Relaxed structures: RhPd7

In RhPd7, one Rh atom in 4 was replaced by Mn, Cu or Pt. All runs used one cell of 32 atoms, in which the atoms and the lattice relaxed.

RhPd7 (Fm-3m), relaxed in HSEsol:
{"group": "Fm-3m", "cell": {"a": 7.695}, "sites": [["Pd", "4b", 0, 0, 0.5], ["Pd", "24d", 0, 0.25, 0.25], ["Rh", "4a", 0, 0, 0]]}

RhPd7 (Fm-3m), relaxed in HSE06:
{"group": "Fm-3m", "cell": {"a": 7.777}, "sites": [["Pd", "4b", 0, 0, 0.5], ["Pd", "24d", 0, 0.25, 0.25], ["Rh", "4a", 0, 0, 0]]}

Mn substituting for Rh in RhPd7 (Fm-3m), 1 in 4, spin-polarized, relaxed in PBEsol:
{"group": "Pm-3m", "cell": {"a": 7.73}, "sites": [["Mn", "1a", 0, 0, 0], ["Pd", "1b", 0.5, 0.5, 0.5], ["Pd", "3d", 0, 0, 0.5], ["Pd", "12i", 0, 0.2491, 0.2491], ["Pd", "12j", 0.2496, 0.2496, 0.5], ["Rh", "3c", 0, 0.5, 0.5]]}

Mn substituting for Rh in RhPd7 (Fm-3m), 1 in 4, spin-polarized, relaxed in HSEsol (doubtful):
{"group": "Pm-3m", "cell": {"a": 7.732}, "sites": [["Mn", "1a", 0, 0, 0], ["Pd", "1b", 0.5, 0.5, 0.5], ["Pd", "3d", 0, 0, 0.5], ["Pd", "12i", 0, 0.2512, 0.2512], ["Pd", "12j", 0.2505, 0.2505, 0.5], ["Rh", "3c", 0, 0.5, 0.5]]}

Mn substituting for Rh in RhPd7 (Fm-3m), 1 in 4, spin-polarized, relaxed in HSE06 (doubtful):
{"group": "Pm-3m", "cell": {"a": 7.818}, "sites": [["Mn", "1a", 0, 0, 0], ["Pd", "1b", 0.5, 0.5, 0.5], ["Pd", "3d", 0, 0, 0.5], ["Pd", "12i", 0, 0.2512, 0.2512], ["Pd", "12j", 0.2504, 0.2504, 0.5], ["Rh", "3c", 0, 0.5, 0.5]]}

Cu substituting for Rh in RhPd7 (Fm-3m), 1 in 4, spin-polarized, relaxed in PBEsol:
{"group": "Pm-3m", "cell": {"a": 7.72}, "sites": [["Cu", "1a", 0, 0, 0], ["Pd", "1b", 0.5, 0.5, 0.5], ["Pd", "3d", 0, 0, 0.5], ["Pd", "12i", 0, 0.2493, 0.2493], ["Pd", "12j", 0.2496, 0.2496, 0.5], ["Rh", "3c", 0, 0.5, 0.5]]}

Cu substituting for Rh in RhPd7 (Fm-3m), 1 in 4, spin-polarized, relaxed in HSEsol (doubtful):
{"group": "Pm-3m", "cell": {"a": 7.714}, "sites": [["Cu", "1a", 0, 0, 0], ["Pd", "1b", 0.5, 0.5, 0.5], ["Pd", "3d", 0, 0, 0.5], ["Pd", "12i", 0, 0.2495, 0.2495], ["Pd", "12j", 0.2499, 0.2499, 0.5], ["Rh", "3c", 0, 0.5, 0.5]]}

Cu substituting for Rh in RhPd7 (Fm-3m), 1 in 4, spin-polarized, relaxed in HSE06 (doubtful):
{"group": "Pm-3m", "cell": {"a": 7.811}, "sites": [["Cu", "1a", 0, 0, 0], ["Pd", "1b", 0.5, 0.5, 0.5], ["Pd", "3d", 0, 0, 0.5], ["Pd", "12i", 0, 0.2495, 0.2495], ["Pd", "12j", 0.2503, 0.2503, 0.5], ["Rh", "3c", 0, 0.5, 0.5]]}

Pt substituting for Rh in RhPd7 (Fm-3m), 1 in 4, relaxed in PBEsol:
{"group": "Pm-3m", "cell": {"a": 7.735}, "sites": [["Pd", "1b", 0.5, 0.5, 0.5], ["Pd", "3d", 0, 0, 0.5], ["Pd", "12i", 0, 0.2514, 0.2514], ["Pd", "12j", 0.2504, 0.2504, 0.5], ["Pt", "1a", 0, 0, 0], ["Rh", "3c", 0, 0.5, 0.5]]}

Pt substituting for Rh in RhPd7 (Fm-3m), 1 in 4, relaxed in HSEsol:
{"group": "Pm-3m", "cell": {"a": 7.704}, "sites": [["Pd", "1b", 0.5, 0.5, 0.5], ["Pd", "3d", 0, 0, 0.5], ["Pd", "12i", 0, 0.2518, 0.2518], ["Pd", "12j", 0.2505, 0.2505, 0.5], ["Pt", "1a", 0, 0, 0], ["Rh", "3c", 0, 0.5, 0.5]]}

Pt substituting for Rh in RhPd7 (Fm-3m), 1 in 4, relaxed in HSE06:
{"group": "Pm-3m", "cell": {"a": 7.786}, "sites": [["Pd", "1b", 0.5, 0.5, 0.5], ["Pd", "3d", 0, 0, 0.5], ["Pd", "12i", 0, 0.2518, 0.2518], ["Pd", "12j", 0.2506, 0.2506, 0.5], ["Pt", "1a", 0, 0, 0], ["Rh", "3c", 0, 0.5, 0.5]]}
